Relaxed structures: SnNb2O6

Biaxial strain was applied to SnNb2O6 in the (001) plane. Positive strain is tensile. The atoms and the rest of the lattice relaxed, so that the only stress is the imposed one.

SnNb2O6 (C2/c), -1.5% biaxial strain in the (001) plane, relaxed in r2SCAN:
{"group": "C2/c", "cell": {"a": 16.911, "b": 4.818, "c": 5.653, "beta": 91.25}, "sites": [["Nb", "8f", 0.1694, 0.2424, 0.1766], ["O", "8f", 0.0722, 0.0782, 0.0907], ["O", "8f", 0.1416, 0.4598, 0.4278], ["O", "8f", 0.2194, 0.0597, 0.8528], ["Sn", "4e", 0, 0.2334, 0.75]]}

SnNb2O6 (C2/c), -1.5% biaxial strain in the (001) plane, relaxed in PBEsol:
{"group": "C2/c", "cell": {"a": 16.86, "b": 4.797, "c": 5.632, "beta": 91.33}, "sites": [["Nb", "8f", 0.1693, 0.2418, 0.6737], ["O", "8f", 0.0722, 0.0759, 0.5883], ["O", "8f", 0.1404, 0.4644, 0.9235], ["O", "8f", 0.22, 0.0576, 0.3546], ["Sn", "4e", 0, 0.2398, 0.25]]}

SnNb2O6 (C2/c), -3% biaxial strain in the (001) plane, relaxed in r2SCAN:
{"group": "C2/c", "cell": {"a": 16.654, "b": 4.744, "c": 5.726, "beta": 91.11}, "sites": [["Nb", "8f", 0.169, 0.2445, 0.6787], ["O", "8f", 0.0716, 0.0766, 0.5891], ["O", "8f", 0.1398, 0.459, 0.9292], ["O", "8f", 0.2196, 0.0587, 0.3548], ["Sn", "4e", 0, 0.2391, 0.25]]}

SnNb2O6 (C2/c), -3% biaxial strain in the (001) plane, relaxed in PBEsol:
{"group": "C2/c", "cell": {"a": 16.603, "b": 4.724, "c": 5.706, "beta": 91.19}, "sites": [["Nb", "8f", 0.1689, 0.2437, 0.1759], ["O", "8f", 0.0716, 0.0738, 0.0868], ["O", "8f", 0.1385, 0.4643, 0.4243], ["O", "8f", 0.2202, 0.0555, 0.8575], ["Sn", "4e", 0, 0.2462, 0.75]]}

SnNb2O6 (C2/c), -4.5% biaxial strain in the (001) plane, relaxed in r2SCAN:
{"group": "C2/c", "cell": {"a": 16.397, "b": 4.671, "c": 5.807, "beta": 90.99}, "sites": [["Nb", "8f", 0.1685, 0.247, 0.681], ["O", "8f", 0.0709, 0.0757, 0.5883], ["O", "8f", 0.1382, 0.4576, 0.9311], ["O", "8f", 0.2195, 0.058, 0.3567], ["Sn", "4e", 0, 0.2445, 0.25]]}

SnNb2O6 (C2/c), -4.5% biaxial strain in the (001) plane, relaxed in PBEsol:
{"group": "C2/c", "cell": {"a": 16.346, "b": 4.651, "c": 5.787, "beta": 91.07}, "sites": [["Nb", "8f", 0.1684, 0.246, 0.1781], ["O", "8f", 0.071, 0.0724, 0.0861], ["O", "8f", 0.1367, 0.4638, 0.4255], ["O", "8f", 0.2203, 0.0535, 0.8604], ["Sn", "4e", 0, 0.2523, 0.75]]}

SnNb2O6 (C2/c), -4.5% biaxial strain in the (001) plane, other dimensions held, relaxed in r2SCAN:
{"group": "C2/c", "cell": {"a": 16.396, "b": 4.671, "c": 5.586, "beta": 91.35}, "sites": [["Nb", "8f", 0.1677, 0.2425, 0.6812], ["O", "8f", 0.0703, 0.0723, 0.5828], ["O", "8f", 0.1375, 0.4472, 0.9451], ["O", "8f", 0.2188, 0.0702, 0.3513], ["Sn", "4e", 0, 0.2523, 0.25]]}

SnNb2O6 (C2/c), -4.5% biaxial strain in the (001) plane, other dimensions held, relaxed in PBEsol:
{"group": "C2/c", "cell": {"a": 16.346, "b": 4.651, "c": 5.565, "beta": 91.43}, "sites": [["Nb", "8f", 0.1674, 0.2411, 0.6796], ["O", "8f", 0.0706, 0.0677, 0.5796], ["O", "8f", 0.1356, 0.453, 0.9403], ["O", "8f", 0.2199, 0.0665, 0.3546], ["Sn", "4e", 0, 0.2604, 0.25]]}
